Computed properties of PdCoNi (P-6m2)

This crystal was derived from FeCoNi (P3m1; itself made from Fe by substitution) by replacing Fe by Pd.

PBE: plane-wave DFT (VASP), gave the structure
MACE-MPA-0: machine-learned potential, relaxed for itself
revTPSS: meta-GGA DFT (VASP), at the PBE geometry

Computing times, on virtual CPUs of a shared server
Method | k-points | One run
PBE (VASP) | 11×11×16 | 94 s on 2 CPUs
revTPSS (VASP) | 11×11×16 | 8.1 min on 2 CPUs
MACE-MPA-0 | n/a | under 1 s on 1 CPU
One run is the wall time to compute the 3-atom cell from scratch, at fixed geometry with those k-points, plus any analysis of its bands, orbitals and charges, which differs between methods.

The density of states is a broadened average over interpolated bands, and can be 20% or more from the value at the Fermi level itself. The Fermi velocity is from interpolated bands, which at times puts it 10 to 20% too low. Bulk PdCoNi was computed with parallel spins. At its relaxed geometry under PBE, the lower of two antiparallel starts ends about 85 meV per magnetic atom higher, and no other order was tried.

Property | Method and value
Formation energy (eV/atom) | PBE gives 0.102, MACE-MPA-0 gives 0.106
Spin moment per atom (μB) | PBE gives 0.97, revTPSS gives 1.00
Volume per atom (Å³) | PBE gives 12.66, MACE-MPA-0 gives 12.78
Bulk modulus (GPa) | MACE-MPA-0 gives 171
Density of states at E_F (states/eV per atom) | PBE gives 1.30, revTPSS gives 1.12
Mean Fermi velocity (10⁵ m/s) | PBE gives 2.1, revTPSS gives 2.5

It has no band gap in PBE, and the states at the Fermi level are mainly Co d and Ni d.

At 0 K, MACE-MPA-0 finds it unstable, with imaginary vibration in a supercell of 48 atoms (down to 49i cm⁻¹). In PBE it is unstable against its elements.

The crystal is hexagonal (P-6m2). Its primitive cell in extended XYZ format, in Å:
3
Lattice="4.1074 0 0 -2.0537 3.5571 0 0 0 2.6002" pbc="T T T"
Pd 0 0 2.6
Co 2.054 1.186 1.3
Ni 0 2.371 1.3